Relaxed structures: InN

In InN, every N atom was replaced by P, As or Sb. Each began in the structure of InN, and the atoms and the lattice relaxed within its symmetry.

InN (P63mc), relaxed in r2SCAN+rVV10 (VASP):
{"group": "P6_3mc", "cell": {"a": 3.543, "c": 5.714}, "sites": [["In", "2b", "1/3", "2/3", 0.9978], ["N", "2b", "1/3", "2/3", 0.3772]]}
